Computed properties of Cu2CoNi (I-4m2)

Cu2CoNi was derived from Fe2CoNi (I-4m2; itself made from Fe by substitution) by replacing Fe by Cu.

How was it computed?
VASP relaxed the cell in PBEsol, with PBE PAW potentials (Co, Ni, Cu), a 500 eV cutoff, Gaussian smearing of 0.1 eV. A copy was also relaxed with the machine-learned potential PET-OMat-S.

Computing times, on virtual CPUs of a shared server
Method | k-points | One run
PBEsol (VASP) | 15×15×15 | 5 min on 2 CPUs
PET-OMat-S | n/a | under 1 s on 1 CPU
One run is the wall time to compute the 4-atom cell from scratch, at fixed geometry with those k-points, plus any analysis of its bands, orbitals and charges, which differs between methods.

The plasma energy is the unscreened one, from the bands' slopes on the Fermi surface, which was sampled on a fine grid of its own, and not on the k-mesh. It is not the plasmon's energy, which is shifted by transitions between bands. Among metals that have been measured, Drude fits to optical data mostly come within 10% of such values for simple and noble metals. They are up to about 40% lower for transition metals and their compounds, and lower still for strongly correlated ones. The mean over directions is a root mean square. Bulk Cu2CoNi was computed with parallel spins. At its relaxed geometry under PBEsol, one antiparallel start ends about 35 meV per magnetic atom higher, and no other order was tried.

What does the calculation predict?
Method | Formation energy (eV/atom) | Spin moment per atom (μB) | Volume per atom (Å³) | Drude plasma energy (mean over directions), in eV
PBEsol | 0.123 | 0.52 | 10.85 | 5.82
PET-OMat-S | 0.116 | n/a | 11.28 | n/a

It has no band gap in PBEsol, and the states at the Fermi level are mainly Co d and Ni d. The force field EAM has no result, as it relaxes the parent to another structure.

What is known of its stability?
At 0 K, PET-OMat-S finds no imaginary vibration in a supercell of 32 atoms. In PBEsol it is unstable against its elements.

Where are the atoms?
data_Cu2CoNi
_symmetry_space_group_name_H-M 'I-4m2'
_symmetry_Int_Tables_number 119
_cell_length_a 3.528
_cell_length_b 3.528
_cell_length_c 6.972
_cell_angle_alpha 90
_cell_angle_beta 90
_cell_angle_gamma 90
loop_
_atom_site_label
_atom_site_fract_x
_atom_site_fract_y
_atom_site_fract_z
Cu1 0 0 0.5
Cu2 0 0.5 0.25
Co1 0 0 0
Ni1 0.5 0 0.25